Relaxed structures: In2Al3As5

One point defect at a time was put into In2Al3As5: In-on-Al antisite (site 3 of 3); Al-on-As antisite (site 3 of 5). The perfect cell has 30 atoms. Its lattice was held, and the atoms relaxed.

In2Al3As5 (Cm), relaxed in r2SCAN:
{"group": "Cm", "cell": {"a": 13.687, "b": 4.131, "c": 10.127, "beta": 119.42}, "sites": [["Al", "2a", 0.2009, 0, 0.8002], ["Al", "2a", 0.4065, 0, 0.6112], ["Al", "2a", 0.4942, 0.5, 0.989], ["As", "2a", 0.0045, 0, 0.7514], ["As", "2a", 0.0845, 0.5, 0.1308], ["As", "2a", 0.2132, 0, 0.5663], ["As", "2a", 0.2982, 0.5, 0.9373], ["As", "2a", 0.3993, 0, 0.3651], ["In", "2a", 0.1028, 0.5, 0.4022], ["In", "2a", 0.2959, 0.5, 0.1964]]}

In2Al3As5 (Cm), relaxed in PBEsol:
{"group": "Cm", "cell": {"a": 13.665, "b": 4.128, "c": 10.102, "beta": 119.49}, "sites": [["Al", "2a", 0.2008, 0, 0.8004], ["Al", "2a", 0.4065, 0, 0.6112], ["Al", "2a", 0.4944, 0.5, 0.9892], ["As", "2a", 0.0045, 0, 0.7513], ["As", "2a", 0.0849, 0.5, 0.1313], ["As", "2a", 0.2128, 0, 0.5658], ["As", "2a", 0.2982, 0.5, 0.9376], ["As", "2a", 0.3993, 0, 0.3646], ["In", "2a", 0.1027, 0.5, 0.4022], ["In", "2a", 0.2959, 0.5, 0.1964]]}

A neutral In-on-Al antisite (site 3 of 3) in In2Al3As5 (Cm), 30-atom cell, relaxed in r2SCAN:
30
Lattice="6.8433 -6.1966 0.0011 6.8433 6.1966 0.0011 -4.9755 0 8.8203" pbc="T T T"
Al 6.856 -2.079 0.068
Al 0.044 0 0.09
Al 6.856 2.079 0.068
As 9.266 -2.06 0.564
As 2.456 0 0.558
As 9.266 2.06 0.564
Al 9.972 0 1.747
Al 3.07 -2.08 1.758
Al 3.07 2.08 1.758
As 5.503 -2.181 2.12
As 5.503 2.181 2.12
As 12.408 0 2.178
Al 6.192 -4.155 3.428
In 6.187 0 3.419
Al 6.192 4.155 3.428
As 1.766 -2.062 3.832
As 1.766 2.062 3.832
As 8.754 0 3.851
In 2.499 -4.11 5.277
In 2.42 0 5.298
In 2.499 4.11 5.277
As 5.089 -4.116 5.608
As 5.089 4.116 5.608
As 4.99 0 5.722
In 5.648 -2.077 7.129
In -1.226 0 7.086
In 5.648 2.077 7.129
As 1.377 -4.145 7.648
As 1.377 4.145 7.648
As 1.325 0 7.683

A neutral In-on-Al antisite (site 3 of 3) in In2Al3As5 (Cm), 30-atom cell, relaxed in PBEsol:
30
Lattice="6.8326 -6.1914 -0.0016 6.8326 6.1914 -0.0016 -4.9712 0 8.7939" pbc="T T T"
Al 6.845 -2.077 0.062
Al 0.044 0 0.089
Al 6.845 2.077 0.062
As 9.253 -2.058 0.557
As 2.454 0 0.553
As 9.253 2.058 0.557
Al 9.957 0 1.735
Al 3.066 -2.077 1.75
Al 3.066 2.077 1.75
As 5.495 -2.176 2.112
As 5.495 2.176 2.112
As 12.387 0 2.168
Al 6.181 -4.15 3.416
In 6.177 0 3.403
Al 6.181 4.15 3.416
As 1.764 -2.06 3.824
As 8.737 0 3.837
As 1.764 2.06 3.824
In 2.494 -4.108 5.258
In 2.415 0 5.281
In 2.494 4.108 5.258
As 5.076 -4.112 5.593
As 5.076 4.112 5.593
As 4.98 0 5.701
In 5.636 -2.073 7.104
In -1.229 0 7.063
In 5.636 2.073 7.104
As 1.369 -4.142 7.619
As 1.369 4.142 7.619
As 1.316 0 7.653

A neutral Al-on-As antisite (site 3 of 5) in In2Al3As5 (Cm), 30-atom cell, spin-polarized, relaxed in r2SCAN:
30
Lattice="6.8433 -6.1966 0.0011 6.8433 6.1966 0.0011 -4.9755 0 8.8203" pbc="T T T"
Al 6.868 -2.053 0.084
Al 13.562 0 0.145
Al 6.868 2.053 0.084
As 9.29 -2.009 0.523
As 9.29 2.009 0.523
Al 2.424 0 0.583
Al 3.112 -2.186 1.757
Al 9.914 0 1.787
Al 3.112 2.186 1.757
As 5.557 -2.071 2.183
As 5.557 2.071 2.183
As 12.335 0 2.261
Al 6.213 -4.12 3.43
Al 6.172 0 3.417
Al 6.213 4.12 3.43
As 1.789 -2.083 3.828
As 8.586 0 3.839
As 1.789 2.083 3.828
In 2.495 0 5.243
In 2.482 -4.149 5.294
In 2.482 4.149 5.294
As 5.08 -4.161 5.588
As 5.085 0 5.593
As 5.08 4.161 5.588
In 5.634 -2.086 7.061
In 5.634 2.086 7.061
In -1.181 0 7.156
As 1.401 0 7.627
As 1.354 -4.127 7.673
As 1.354 4.127 7.673

A neutral Al-on-As antisite (site 3 of 5) in In2Al3As5 (Cm), 30-atom cell, spin-polarized, relaxed in PBEsol:
30
Lattice="6.8326 -6.1914 -0.0016 6.8326 6.1914 -0.0016 -4.9712 0 8.7939" pbc="T T T"
Al 6.855 -2.055 0.078
Al 6.855 2.055 0.078
Al 13.535 0 0.154
As 9.278 -1.998 0.506
As 9.278 1.998 0.506
Al 2.386 0 0.607
Al 3.11 -2.188 1.721
Al 3.11 2.188 1.721
Al 9.889 0 1.783
As 5.545 -2.072 2.174
As 5.545 2.072 2.174
As 12.302 0 2.263
Al 6.207 -4.118 3.423
Al 6.153 0 3.398
Al 6.207 4.118 3.423
As 1.797 -2.08 3.804
As 8.564 0 3.833
As 1.797 2.08 3.804
In 2.492 0 5.217
In 2.481 -4.141 5.272
In 2.481 4.141 5.272
As 5.071 -4.174 5.585
As 5.075 0 5.578
As 5.071 4.174 5.585
In 5.626 -2.086 7.031
In 5.626 2.086 7.031
In -1.178 0 7.176
As 1.352 -4.128 7.641
As 1.4 0 7.594
As 1.352 4.128 7.641
